Relaxed structures: Bi2Te3

The amount of Se in Bi2Te3 was varied, by putting it in place of one Bi atom in cells of 35, 20 and 10 atoms. In each cell the atoms and the lattice relaxed.

Bi2Te3 (R-3m), relaxed in r2SCAN+rVV10:
{"group": "R-3m", "cell": {"a": 4.392, "c": 31.39}, "sites": [["Bi", "6c", 0, 0, 0.3983], ["Te", "3a", 0, 0, 0], ["Te", "6c", 0, 0, 0.2137]]}

Se substituting for Bi in Bi2Te3 (R-3m), 7.14% Se, relaxed in r2SCAN+rVV10:
{"group": "R3", "cell": {"a": 11.617, "c": 31.338}, "sites": [["Bi", "3a", 0, 0, 0.6004], ["Bi", "9b", 0.0441, 0.2373, 0.2662], ["Bi", "9b", 0.0528, 0.2397, 0.0624], ["Bi", "9b", 0.1311, 0.7043, 0.6025], ["Bi", "9b", 0.1398, 0.7113, 0.3956], ["Se", "3a", 0, 0, 0.4282], ["Te", "3a", 0, 0, 0.2121], ["Te", "3a", 0, 0, 0.7838], ["Te", "3a", 0, 0, 0.9996], ["Te", "9b", 0.0461, 0.2363, 0.8796], ["Te", "9b", 0.0484, 0.2382, 0.6658], ["Te", "9b", 0.0486, 0.2449, 0.4546], ["Te", "9b", 0.1431, 0.715, 0.2127], ["Te", "9b", 0.1445, 0.7161, 0.7842], ["Te", "9b", 0.1467, 0.7138, 0.9992]]}

Se substituting for Bi in Bi2Te3 (R-3m), 7.14% Se, relaxed in rVV10:
{"group": "R3", "cell": {"a": 11.897, "c": 30.847}, "sites": [["Bi", "3a", 0, 0, 0.5993], ["Bi", "9b", 0.0451, 0.2378, 0.265], ["Bi", "9b", 0.0518, 0.2394, 0.0643], ["Bi", "9b", 0.1311, 0.7034, 0.601], ["Bi", "9b", 0.1403, 0.7125, 0.3978], ["Se", "3a", 0, 0, 0.4224], ["Te", "3a", 0, 0, 0.2097], ["Te", "3a", 0, 0, 0.7873], ["Te", "3a", 0, 0, 0.9998], ["Te", "9b", 0.0411, 0.2357, 0.8759], ["Te", "9b", 0.0464, 0.2396, 0.4572], ["Te", "9b", 0.0509, 0.2393, 0.6657], ["Te", "9b", 0.1419, 0.7147, 0.2104], ["Te", "9b", 0.1438, 0.7155, 0.7875], ["Te", "9b", 0.1474, 0.7138, 0]]}

Se substituting for Bi in Bi2Te3 (R-3m), 12.5% Se, relaxed in r2SCAN+rVV10:
{"group": "R3m", "cell": {"a": 8.755, "c": 31.137}, "sites": [["Bi", "3a", 0, 0, 0.6089], ["Bi", "9b", 0.0035, 0.5017, 0.5976], ["Bi", "9b", 0.0068, 0.5034, 0.3937], ["Se", "3a", 0, 0, 0.4261], ["Te", "3a", 0, 0, 0.2088], ["Te", "3a", 0, 0, 0.7843], ["Te", "3a", 0, 0, 0.9967], ["Te", "9b", 0.0061, 0.5031, 0.2125], ["Te", "9b", 0.0078, 0.5039, 0.7874], ["Te", "9b", 0.0091, 0.5045, 0.0006]]}

Se substituting for Bi in Bi2Te3 (R-3m), 12.5% Se, relaxed in rVV10:
{"group": "R3m", "cell": {"a": 8.992, "c": 30.463}, "sites": [["Bi", "3a", 0, 0, 0.6072], ["Bi", "9b", 0.0021, 0.5011, 0.5967], ["Bi", "9b", 0.0057, 0.5028, 0.3969], ["Se", "3a", 0, 0, 0.4211], ["Te", "3a", 0, 0, 0.2031], ["Te", "3a", 0, 0, 0.7886], ["Te", "3a", 0, 0, 0.9965], ["Te", "9b", 0.0003, 0.5001, 0.7901], ["Te", "9b", 0.0042, 0.5021, 0.2099], ["Te", "9b", 0.0078, 0.5039, 0.0009]]}

Se substituting for Bi in Bi2Te3 (R-3m), 25% Se, relaxed in r2SCAN+rVV10:
10
Lattice="-4.3544 0.0595 0.0459 -2.2289 3.9348 0.0517 2.3531 1.1357 -19.8178" pbc="T T T"
Bi -2.191 3.67 -17.853
Te -0.049 2.332 -16.198
Te -2.095 1.165 -13.389
Bi -2.045 3.84 -11.626
Te 0.124 2.361 -9.719
Se -1.435 1.44 -7.718
Te -2.006 4.193 -6.177
Te -4.521 2.688 -3.811
Bi -2.273 1.29 -2.113
Te -2.435 3.906 -0.105

Se substituting for Bi in Bi2Te3 (R-3m), 25% Se, relaxed in rVV10:
10
Lattice="-4.4412 0.0591 0.0385 -2.2718 4.0107 0.0541 2.3665 1.1271 -19.7936" pbc="T T T"
Bi -2.209 3.752 -17.758
Te -0.039 2.375 -16.074
Te -2.154 1.151 -13.472
Bi -2.111 3.865 -11.663
Te 0.075 2.356 -9.737
Se -1.615 1.39 -7.717
Te -2.108 4.229 -6.168
Te -4.568 2.778 -3.845
Bi -2.266 1.354 -2.107
Te -2.451 4.01 -0.075
